Relaxed structures: Ge2Si

In strained Ge2Si, one Si atom in 8 (site 1 of 2) was replaced by Al, Ga or As. All runs used one cell of 24 atoms, in which the atoms and the lattice normal to the strained plane relaxed.

Ge2Si (P3m1), under +4.5% of biaxial strain in the (0001) plane ({111} on the underlying cubic axes), relaxed in PBEsol (GPAW):
{"group": "P3m1", "cell": {"a": 4.138, "c": 9.498}, "sites": [["Ge", "1a", 0, 0, 0.08], ["Ge", "1a", 0, 0, 0.3401], ["Ge", "1b", "1/3", "2/3", 0.9993], ["Ge", "1c", "2/3", "1/3", 0.6697], ["Si", "1b", "1/3", "2/3", 0.7455], ["Si", "1c", "2/3", "1/3", 0.4153]]}

Al substituting for Si (site 1 of 2) in Ge2Si (P3m1), under +4.5% of biaxial strain in the (0001) plane ({111} on the underlying cubic axes), 1 in 8, relaxed in PBEsol (GPAW):
{"group": "P3m1", "cell": {"a": 8.276, "c": 9.537}, "sites": [["Al", "1a", 0, 0, 0.5879], ["Ge", "1a", 0, 0, 0.3247], ["Ge", "1b", "1/3", "2/3", 0.0052], ["Ge", "1c", "2/3", "1/3", 0.6584], ["Ge", "1c", "2/3", "1/3", 0.9177], ["Ge", "3d", 0.1679, 0.3359, 0.9186], ["Ge", "3d", 0.168, 0.3359, 0.6582], ["Ge", "3d", 0.3333, 0.1667, 0.9993], ["Ge", "3d", 0.5002, 0.0004, 0.3324], ["Si", "1b", "1/3", "2/3", 0.2574], ["Si", "3d", 0.0039, 0.5019, 0.5876], ["Si", "3d", 0.3328, 0.1664, 0.2535]]}

Ga substituting for Si (site 1 of 2) in Ge2Si (P3m1), under +4.5% of biaxial strain in the (0001) plane ({111} on the underlying cubic axes), 1 in 8, relaxed in PBEsol (GPAW):
{"group": "P3m1", "cell": {"a": 8.276, "c": 9.529}, "sites": [["Ga", "1a", 0, 0, 0.5884], ["Ge", "1a", 0, 0, 0.3266], ["Ge", "1b", "1/3", "2/3", 0.0043], ["Ge", "1c", "2/3", "1/3", 0.6585], ["Ge", "1c", "2/3", "1/3", 0.9181], ["Ge", "3d", 0.1671, 0.3343, 0.6579], ["Ge", "3d", 0.1677, 0.3354, 0.9185], ["Ge", "3d", 0.3331, 0.1665, 0.9995], ["Ge", "3d", 0.5002, 0.0004, 0.3321], ["Si", "1b", "1/3", "2/3", 0.2569], ["Si", "3d", 0.0035, 0.5017, 0.5873], ["Si", "3d", 0.3325, 0.1663, 0.2538]]}

As substituting for Si (site 1 of 2) in Ge2Si (P3m1), under +4.5% of biaxial strain in the (0001) plane ({111} on the underlying cubic axes), 1 in 8, relaxed in PBEsol (GPAW):
{"group": "P3m1", "cell": {"a": 8.276, "c": 9.478}, "sites": [["As", "1a", 0, 0, 0.5867], ["Ge", "1a", 0, 0, 0.3241], ["Ge", "1b", "1/3", "2/3", 0.0005], ["Ge", "1c", "2/3", "1/3", 0.6612], ["Ge", "1c", "2/3", "1/3", 0.9216], ["Ge", "3d", 0.0005, 0.5003, 0.3279], ["Ge", "3d", 0.1666, 0.3331, 0.9222], ["Ge", "3d", 0.1732, 0.3463, 0.6624], ["Ge", "3d", 0.3333, 0.1666, 0.0005], ["Si", "1b", "1/3", "2/3", 0.255], ["Si", "3d", 0.3347, 0.1674, 0.2551], ["Si", "3d", 0.5016, 0.0031, 0.5822]]}
